Monoclinic Ta5ZrC3Si3 from first principles

Ta5ZrC3Si3 was derived from Ta5TiC3Si3 (Cm; itself made from TaC by substitution) by replacing Ti by Zr.

The geometry is from PBEsol (420 eV cutoff) under symmetry constraints. Values from the machine-learned potential SevenNet-0 follow a separate relaxation.

Computing times, on virtual CPUs of a shared Intel Xeon (Granite Rapids) server
Method | k-points | One run
PBEsol | 10×6×10 | 4.5 min on 2 CPUs
SevenNet-0 | n/a | under 1 s on 1 CPU
One run is the wall time to compute the 12-atom cell from scratch, at fixed geometry with those k-points, plus any analysis of its bands, orbitals and charges, which differs between methods.

The density of states is a broadened average over interpolated bands, and can be 20% or more from the value at the Fermi level itself. The formation energy's elemental references include diamond-cubic C.

data_Ta5ZrC3Si3
_symmetry_space_group_name_H-M 'Cm'
_symmetry_Int_Tables_number 8
_cell_length_a 19.87
_cell_length_b 3.135
_cell_length_c 5.544
_cell_angle_alpha 90
_cell_angle_beta 103.26
_cell_angle_gamma 90
loop_
_atom_site_label
_atom_site_fract_x
_atom_site_fract_y
_atom_site_fract_z
C1 0.2533 0 0.2393
C2 0.8819 0 0.5194
C3 0.7546 0 0.7311
Si1 0.0841 0 0.5414
Si2 0.594 0 0.8774
Si3 0.4203 0 0.0042
Zr1 0.4618 0 0.5333
Ta1 0.0276 0 0.1032
Ta2 0.6866 0 0.3453
Ta3 0.8217 0 0.1382
Ta4 0.3153 0 0.6086
Ta5 0.1989 0 0.8586

Property | PBEsol | SevenNet-0
Formation energy (eV/atom) | −0.495 | −0.550
Volume per atom (Å³) | 14.01 | 14.38
Bulk modulus (GPa) | n/a | 195
Density of states within 0.4 eV of E_F (states/eV per atom) | 0.41 | n/a

It has no band gap in PBEsol, and the states at the Fermi level are mainly Ta d.

At 0 K, SevenNet-0 finds it unstable, with imaginary vibration in a supercell of 24 atoms (down to 48i cm⁻¹).